Relaxed structures: KLi2P

In KLi2P, every P atom was replaced by As or Sb. Each began in the structure of KLi2P, and the atoms and the lattice relaxed within its symmetry.

KLi2P (R3m), relaxed in PBEsol (VASP):
{"group": "R3m", "cell": {"a": 4.32, "c": 17.206}, "sites": [["K", "3a", 0, 0, 0.9996], ["Li", "3a", 0, 0, 0.5211], ["Li", "3a", 0, 0, 0.8277], ["P", "3a", 0, 0, 0.1889]]}

KLi2P (R3m), relaxed in BLYP (SIESTA):
{"group": "R3m", "cell": {"a": 4.426, "c": 17.666}, "sites": [["K", "3a", 0, 0, 0.9997], ["Li", "3a", 0, 0, 0.1708], ["Li", "3a", 0, 0, 0.4801], ["P", "3a", 0, 0, 0.8122]]}

KLi2As (R3m), relaxed in PBEsol (VASP):
{"group": "R3m", "cell": {"a": 4.448, "c": 17.509}, "sites": [["As", "3a", 0, 0, 0.1898], ["K", "3a", 0, 0, 0.9995], ["Li", "3a", 0, 0, 0.521], ["Li", "3a", 0, 0, 0.8269]]}

KLi2As (R3m), relaxed in MS0 (VASP):
{"group": "R3m", "cell": {"a": 4.433, "c": 17.7}, "sites": [["As", "3a", 0, 0, 0.1894], ["K", "3a", 0, 0, 0.9999], ["Li", "3a", 0, 0, 0.5189], ["Li", "3a", 0, 0, 0.8291]]}

KLi2As (R3m), relaxed in BLYP (SIESTA):
{"group": "R3m", "cell": {"a": 4.55, "c": 17.965}, "sites": [["As", "3a", 0, 0, 0.1883], ["K", "3a", 0, 0, 0.0003], ["Li", "3a", 0, 0, 0.5199], ["Li", "3a", 0, 0, 0.8287]]}

KLi2Sb (R3m), relaxed in PBEsol (VASP):
{"group": "R3m", "cell": {"a": 4.762, "c": 18.166}, "sites": [["K", "3a", 0, 0, 0.9988], ["Li", "3a", 0, 0, 0.5203], ["Li", "3a", 0, 0, 0.8259], ["Sb", "3a", 0, 0, 0.1922]]}

KLi2Sb (R3m), relaxed in MS0 (VASP):
{"group": "R3m", "cell": {"a": 4.769, "c": 18.466}, "sites": [["K", "3a", 0, 0, 0.9989], ["Li", "3a", 0, 0, 0.5182], ["Li", "3a", 0, 0, 0.8287], ["Sb", "3a", 0, 0, 0.1914]]}

KLi2Sb (R3m), relaxed in BLYP (SIESTA):
{"group": "R3m", "cell": {"a": 4.874, "c": 18.7}, "sites": [["K", "3a", 0, 0, 0.9994], ["Li", "3a", 0, 0, 0.5189], ["Li", "3a", 0, 0, 0.8287], ["Sb", "3a", 0, 0, 0.1903]]}

KLi2As (R3m), held on the lattice of KLi2P, relaxed in PBEsol (VASP):
{"group": "R3m", "cell": {"a": 4.32, "c": 17.207}, "sites": [["As", "3a", 0, 0, 0.8094], ["K", "3a", 0, 0, 0.0005], ["Li", "3a", 0, 0, 0.175], ["Li", "3a", 0, 0, 0.4779]]}

KLi2As (R3m), held on the lattice of KLi2P, relaxed in MS0 (VASP):
{"group": "R3m", "cell": {"a": 4.299, "c": 17.441}, "sites": [["As", "3a", 0, 0, 0.19], ["K", "3a", 0, 0, 0.9996], ["Li", "3a", 0, 0, 0.5227], ["Li", "3a", 0, 0, 0.8248]]}

KLi2As (R3m), held on the lattice of KLi2P, relaxed in BLYP (SIESTA):
{"group": "R3m", "cell": {"a": 4.425, "c": 17.663}, "sites": [["As", "3a", 0, 0, 0.189], ["K", "3a", 0, 0, 0], ["Li", "3a", 0, 0, 0.521], ["Li", "3a", 0, 0, 0.8271]]}
